Relaxed structures: CuAl3

Films of CuAl3 with (111) faces were cut to different thicknesses. Each has the bulk's composition, and bare surfaces. The in-plane lattice was held at the bulk's, and all atoms relaxed.

The (111) surface of CuAl3 (Pm-3m), 4.5 Å film, relaxed in r2SCAN (VASP):
8
Lattice="5.4971 0 0 -2.7485 4.7606 0 0 0 15.2489" pbc="T T F"
Al 0 1.586 6.44
Al -1.375 3.967 6.44
Al 1.375 3.967 6.44
Cu 2.749 1.587 6.611
Cu 0 3.174 8.638
Al 1.374 0.793 8.809
Al 4.123 0.793 8.809
Al 2.749 3.174 8.809

The (111) surface of CuAl3 (Pm-3m), 4.5 Å film, relaxed in PBEsol (GPAW):
8
Lattice="5.5158 0 0 -2.7579 4.7769 0 0 0 15.2489" pbc="T T F"
Al 0 1.594 6.431
Al -1.377 3.98 6.431
Al 1.377 3.98 6.431
Cu 2.758 1.592 6.618
Cu 0 3.185 8.631
Al 1.381 0.797 8.818
Al 4.135 0.797 8.818
Al 2.758 3.183 8.818

The (111) surface of CuAl3 (Pm-3m), 6.7 Å film, relaxed in r2SCAN (VASP):
12
Lattice="5.4971 0 0 -2.7485 4.7606 0 0 0 17.4978" pbc="T T F"
Al 0 1.608 6.488
Al -1.356 3.956 6.488
Al 1.356 3.956 6.488
Cu 2.749 1.587 6.639
Al 1.374 0.793 8.749
Al 4.123 0.793 8.749
Cu 0 3.174 8.749
Al 2.749 3.174 8.749
Cu 0 0 10.859
Al -1.356 2.391 11.009
Al 1.356 2.391 11.009
Al 0 4.739 11.009

The (111) surface of CuAl3 (Pm-3m), 9.0 Å film, relaxed in r2SCAN (VASP):
16
Lattice="5.4971 0 0 -2.7485 4.7606 0 0 0 19.7467" pbc="T T F"
Al 0 1.602 6.499
Al -1.361 3.96 6.499
Al 1.361 3.96 6.499
Cu 2.749 1.587 6.678
Al 1.364 0.787 8.767
Al 4.133 0.787 8.767
Cu 0 3.174 8.818
Al 2.749 3.186 8.767
Cu 0 0 10.929
Al -1.364 2.386 10.98
Al 1.364 2.386 10.98
Al 0 4.749 10.98
Cu 2.749 1.587 13.069
Al 0 1.572 13.248
Al -1.387 3.975 13.248
Al 1.387 3.975 13.248

The (111) surface of CuAl3 (Pm-3m), 9.0 Å film, relaxed in PBEsol (GPAW):
16
Lattice="5.5158 0 0 -2.7579 4.7769 0 0 0 19.7467" pbc="T T F"
Al 0 1.61 6.479
Al -1.364 3.972 6.479
Al 1.364 3.972 6.479
Cu 2.758 1.592 6.677
Al 1.367 0.789 8.763
Al 4.149 0.789 8.763
Cu 0 3.185 8.815
Al 2.758 3.198 8.763
Cu 0 0 10.931
Al -1.367 2.395 10.984
Al 1.367 2.395 10.984
Al 0 4.763 10.984
Cu 2.758 1.592 13.069
Al 0 1.574 13.267
Al -1.394 3.99 13.267
Al 1.394 3.99 13.267
